Relaxed structures: MgAgBi

Films of MgAgBi with (001) faces were cut to different thicknesses. Each has the bulk's composition, and bare surfaces. The in-plane lattice was held at the bulk's, and all atoms relaxed.

The (001) surface of MgAgBi (P4/nmm), 6.9 Å film, relaxed in r2SCAN (VASP):
6
Lattice="4.5251 0 0 0 4.5251 0 0 0 17.0175" pbc="T T F"
Bi 2.263 0 6.402
Mg 0 2.263 6.783
Ag 0 0 8.509
Ag 2.263 2.263 8.509
Mg 2.263 0 10.235
Bi 0 2.263 10.616

The (001) surface of MgAgBi (P4/nmm), 6.9 Å film, relaxed in PBEsol (VASP):
6
Lattice="4.4892 0 0 0 4.4892 0 0 0 17.0175" pbc="T T F"
Bi 2.245 0 6.424
Mg 0 2.245 6.775
Ag 0 0 8.509
Ag 2.245 2.245 8.509
Mg 2.245 0 10.243
Bi 0 2.245 10.593

The (001) surface of MgAgBi (P4/nmm), 13.7 Å film, relaxed in r2SCAN (VASP):
12
Lattice="4.5251 0 0 0 4.5251 0 0 0 23.8837" pbc="T T F"
Bi 2.263 0 6.425
Mg 0 2.263 6.727
Ag 0 0 8.52
Ag 2.263 2.263 8.52
Mg 2.263 0 10.345
Bi 0 2.263 10.536
Bi 2.263 0 13.348
Mg 0 2.263 13.539
Ag 0 0 15.363
Ag 2.263 2.263 15.363
Mg 2.263 0 17.157
Bi 0 2.263 17.459

The (001) surface of MgAgBi (P4/nmm), 13.7 Å film, relaxed in PBEsol (VASP):
12
Lattice="4.4892 0 0 0 4.4892 0 0 0 23.8837" pbc="T T F"
Bi 2.245 0 6.472
Mg 0 2.245 6.761
Ag 0 0 8.542
Ag 2.245 2.245 8.542
Mg 2.245 0 10.327
Bi 0 2.245 10.552
Bi 2.245 0 13.332
Mg 0 2.245 13.557
Ag 0 0 15.341
Ag 2.245 2.245 15.341
Mg 2.245 0 17.123
Bi 0 2.245 17.412

The (001) surface of MgAgBi (P4/nmm), 20.6 Å film, relaxed in r2SCAN (VASP):
18
Lattice="4.5251 0 0 0 4.5251 0 0 0 30.7499" pbc="T T F"
Bi 2.263 0 6.4
Mg 0 2.263 6.713
Ag 0 0 8.5
Ag 2.263 2.263 8.5
Mg 2.263 0 10.34
Bi 0 2.263 10.51
Bi 2.263 0 13.369
Mg 0 2.263 13.503
Ag 0 0 15.375
Ag 2.263 2.263 15.375
Mg 2.263 0 17.247
Bi 0 2.263 17.381
Bi 2.263 0 20.239
Mg 0 2.263 20.41
Ag 0 0 22.25
Ag 2.263 2.263 22.25
Mg 2.263 0 24.037
Bi 0 2.263 24.35

The (001) surface of MgAgBi (P4/nmm), 20.6 Å film, relaxed in PBEsol (VASP):
18
Lattice="4.4892 0 0 0 4.4892 0 0 0 30.7499" pbc="T T F"
Bi 2.245 0 6.476
Mg 0 2.245 6.775
Ag 0 0 8.554
Ag 2.245 2.245 8.554
Mg 2.245 0 10.35
Bi 0 2.245 10.555
Bi 2.245 0 13.374
Mg 0 2.245 13.554
Ag 0 0 15.375
Ag 2.245 2.245 15.375
Mg 2.245 0 17.196
Bi 0 2.245 17.376
Bi 2.245 0 20.195
Mg 0 2.245 20.4
Ag 0 0 22.196
Ag 2.245 2.245 22.196
Mg 2.245 0 23.975
Bi 0 2.245 24.274
